Crystal record: CaAgIn5 (P4/mmm)

This crystal was modelled from CaPtIn5 (P4/mmm) by replacing Pt by Ag.

How was it computed?
r2SCAN: meta-GGA DFT, gave the structure
PBEsol: plane-wave DFT, relaxed for itself
PET-OMat-S: machine-learned potential, relaxed for itself

Computing times, on virtual CPUs of a shared Intel Xeon server
Method | k-points | One run
r2SCAN | 9×9×6 | 1.9 min on 1 CPU
PBEsol | 9×9×6 | 65 s on 1 CPU
r2SCAN+SOC | 9×9×6 | 2.5 min on 2 CPUs
HSE06 | 7×7×5 | 72 s on 6 CPUs
PET-OMat-S | n/a | under 1 s on 1 CPU
One run is the wall time to compute the 7-atom cell from scratch, at fixed geometry with those k-points, plus any analysis of its bands, orbitals and charges, which differs between methods.

The resistivity is only the part that phonons cause in a perfect, ordered crystal, by the Boltzmann equation with harmonic phonons and no thermal expansion. In tests, half of 74 compounds measured 1.1 to 2 times r2SCAN's value, or 1.2 to 2.1 times PBEsol's, in part from their defects. A quarter measured more, carbides often several times as much, and a few about a third less than was computed. The mean over directions is the inverse of the mean conductivity, and is near a polycrystal's value. The density of states is a broadened average over interpolated bands, and can be 20% or more from the value at the Fermi level itself.

What does the calculation predict?
Property | r2SCAN | PBEsol | PET-OMat-S
Formation energy (eV/atom) | −0.255 | −0.223 | −0.206
Volume per atom (Å³) | 25.07 | 24.35 | 26.13
Resistivity from phonons at 300 K (mean over directions), in μΩ cm | 18.5 | 17.4 | n/a
Bulk modulus (GPa) | n/a | 50 | 37
Density of states at E_F (states/eV per atom) | 0.39 | 0.40 | n/a
Highest phonon at Γ (cm⁻¹) | n/a | 183 | 168

It has no band gap in r2SCAN, and the states at the Fermi level are mainly In p. It has none in HSE06 either.

What is known of its stability?
At 0 K, r2SCAN finds no imaginary vibration in a supercell of 126 atoms.

Where are the atoms?
The crystal is tetragonal, P4/mmm (No. 123), with a = 4.824 Å, c = 7.543 Å. Its sites are Ca 1a (0, 0, 0); In 1c (1/2, 1/2, 0), 4i (0, 1/2, 0.291); Ag 1b (0, 0, 1/2).